Computed properties of Ge2CdBi2 (I4/mmm)

This crystal was modelled from Sn2HgBi2 (I4/mmm) by replacing Hg by Cd, then replacing Sn by Ge.

Method
VASP relaxed the cell in PBEsol, with PBE PAW potentials (Ge_d, Cd, Bi_d), a 500 eV cutoff, Gaussian smearing of 0.1 eV. A copy was also relaxed with the hybrid HSE06 (our DFT code), the machine-learned potential PET-OMAD-S and r2SCAN (our DFT code).

Computing times, on virtual CPUs of a shared AMD EPYC server
Method | k-points | One run
PBEsol (VASP) | 9×9×9 | not given
r2SCAN (our DFT code) | 9×9×9 | 29 s on 1 CPU
HSE06 (our DFT code) | 7×7×7 | 41 s on 6 CPUs
PET-OMAD-S | n/a | under 1 s on 1 CPU
One run is the wall time to compute the 5-atom cell from scratch, at fixed geometry with those k-points, plus any analysis of its bands, orbitals and charges, which differs between methods.

HSE06 tends to make a metal's bands too wide and its moments too large, so a GGA is often nearer to measurement. The density of states is a broadened average over interpolated bands, and can be 20% or more from the value at the Fermi level itself.

Structure
{"space_group": "I4/mmm (No. 139)", "abc_angstrom": [3.776, 3.776, 17.429], "angles": [90, 90, 90], "sites": [["Ge", "4d", 0, 0.5, 0.25], ["Cd", "2a", 0, 0, 0], ["Bi", "4e", 0, 0, 0.3998]]}

Properties
Property | Method and value
Formation energy (eV/atom) | PBEsol gives 0.174, HSE06 gives 0.266, PET-OMAD-S gives 0.170, r2SCAN gives 0.305
Volume per atom (Å³) | PBEsol gives 24.84, HSE06 gives 25.42, PET-OMAD-S gives 24.92, r2SCAN gives 25.54
Density of states at E_F (states/eV per atom) | PBEsol gives 0.44, HSE06 gives 0.37, r2SCAN gives 0.43
Highest phonon at Γ (cm⁻¹) | PET-OMAD-S gives 180, r2SCAN gives 157

It has no band gap in PBEsol, and the states at the Fermi level are mainly Bi p and Ge p. It has none in HSE06 either.

Stability
At 0 K, r2SCAN finds it unstable, with imaginary vibration at the zone centre (down to 49i cm⁻¹). In PBEsol it is unstable against its elements.